Computed properties of Zr6AlGa2C3 (C2/m)

This crystal was built from Zr2GaC (R-3m) by replacing 33.3% of the Ga by Al in an ordered pattern.

r2SCAN: meta-GGA DFT (our DFT code), gave the structure
HSE06: hybrid DFT (our DFT code), relaxed for itself
PBEsol: plane-wave DFT (our DFT code), relaxed for itself

Computing times, on virtual CPUs of a shared AMD EPYC server
Method | k-points | One run
r2SCAN (our DFT code) | 6×6×4 | 68 s on 1 CPU
PBEsol (our DFT code) | 6×6×4 | 48 s on 1 CPU
LAK (VASP) | 6×6×4 | not given
HSE03 (our DFT code) | 6×6×4 | 41 s on 6 CPUs
HSE06 (our DFT code) | 6×6×4 | 44 s on 6 CPUs
One run is the wall time to compute the 12-atom cell from scratch, at fixed geometry with those k-points, plus any analysis of its bands, orbitals and charges, which differs between methods.

The formation energy's elemental references include diamond-cubic C. HSE06 tends to make a metal's bands too wide and its moments too large, so a GGA is often nearer to measurement. The density of states is a broadened average over interpolated bands, and can be 20% or more from the value at the Fermi level itself.

Property | r2SCAN | HSE06 | PBEsol
Formation energy (eV/atom) | −0.816 | −0.830 | −0.756
Volume per atom (Å³) | 17.02 | 16.92 | 16.62
Bulk modulus (GPa) | n/a | n/a | 131
Density of states within 0.4 eV of E_F (states/eV per atom) | 0.35 | 0.27 | 0.41
Shear modulus (GPa) | n/a | n/a | 76
Debye temperature from elasticity (K) | n/a | n/a | 453

It has no band gap in r2SCAN, and the states at the Fermi level are mainly Zr d. It has none in HSE03 or HSE06 either.

At 0 K, r2SCAN finds no imaginary vibration at the zone centre. Its r2SCAN energy of mixing from Zr2GaC and Zr2AlC in the R-3m structure is +5 meV/atom.

The crystal is monoclinic (C2/m). Its primitive cell in POSCAR format:
Zr6AlGa2C3
1.0
0.0003 -5.7605 0.0003
-4.9892 2.8805 -0.0006
1.6624 -0.9598 -7.1061
C Al Ga Zr
3 1 2 6
Direct
0 0.5 0.5
0.3331 0.1665 0.5
0.6669 0.8335 0.5
0 0 0
0.333 0.6665 0
0.667 0.3335 0
0 0.7727 0.3214
0.3346 0.4419 0.3212
0.6654 0.1072 0.3212
0.3346 0.8928 0.6788
0.6654 0.5581 0.6788
0 0.2273 0.6786